Relaxed structures: VRu2Si

In VRu2Si, one V atom in 8 was replaced by Ti or Ta. All runs used one cell of 32 atoms, in which the atoms and the lattice relaxed.

VRu2Si (P4/mmm), spin-polarized, relaxed in PBEsol:
{"group": "P4/mmm", "cell": {"a": 4.147, "c": 2.942}, "sites": [["Ru", "2e", 0, 0.5, 0.5], ["Si", "1c", 0.5, 0.5, 0], ["V", "1a", 0, 0, 0]]}

Ti substituting for V in VRu2Si (P4/mmm), 1 in 8, spin-polarized, relaxed in PBEsol (doubtful):
{"group": "I4/mmm", "cell": {"a": 8.296, "c": 11.82}, "sites": [["Ru", "16n", 0, 0.2503, 0.1263], ["Ru", "16n", 0, 0.2506, 0.3756], ["Si", "8f", 0.25, 0.25, 0.25], ["Si", "8h", 0.25, 0.25, 0], ["Ti", "2a", 0, 0, 0], ["V", "2b", 0, 0, 0.5], ["V", "4c", 0, 0.5, 0], ["V", "4d", 0, 0.5, 0.25], ["V", "4e", 0, 0, 0.254]]}

Ti substituting for V in VRu2Si (P4/mmm), 1 in 8, spin-polarized, relaxed in r2SCAN (doubtful):
{"group": "I4/mmm", "cell": {"a": 8.327, "c": 11.907}, "sites": [["Ru", "16n", 0, 0.25, 0.1264], ["Ru", "16n", 0, 0.2505, 0.3751], ["Si", "8f", 0.25, 0.25, 0.25], ["Si", "8h", 0.2498, 0.2498, 0], ["Ti", "2a", 0, 0, 0], ["V", "2b", 0, 0, 0.5], ["V", "4c", 0, 0.5, 0], ["V", "4d", 0, 0.5, 0.25], ["V", "4e", 0, 0, 0.2542]]}

Ta substituting for V in VRu2Si (P4/mmm), 1 in 8, spin-polarized, relaxed in PBEsol:
{"group": "I4/mmm", "cell": {"a": 8.33, "c": 11.844}, "sites": [["Ru", "16n", 0, 0.2512, 0.3755], ["Ru", "16n", 0, 0.2518, 0.1276], ["Si", "8f", 0.25, 0.25, 0.25], ["Si", "8h", 0.2479, 0.2479, 0.5], ["Ta", "2a", 0, 0, 0], ["V", "2b", 0, 0, 0.5], ["V", "4c", 0, 0.5, 0], ["V", "4d", 0, 0.5, 0.25], ["V", "4e", 0, 0, 0.2565]]}

Ta substituting for V in VRu2Si (P4/mmm), 1 in 8, spin-polarized, relaxed in r2SCAN (doubtful):
{"group": "I4/mmm", "cell": {"a": 8.359, "c": 11.938}, "sites": [["Ru", "16n", 0, 0.251, 0.3751], ["Ru", "16n", 0, 0.2518, 0.1272], ["Si", "8f", 0.25, 0.25, 0.25], ["Si", "8h", 0.248, 0.248, 0.5], ["Ta", "2a", 0, 0, 0], ["V", "2b", 0, 0, 0.5], ["V", "4c", 0, 0.5, 0], ["V", "4d", 0, 0.5, 0.25], ["V", "4e", 0, 0, 0.2562]]}
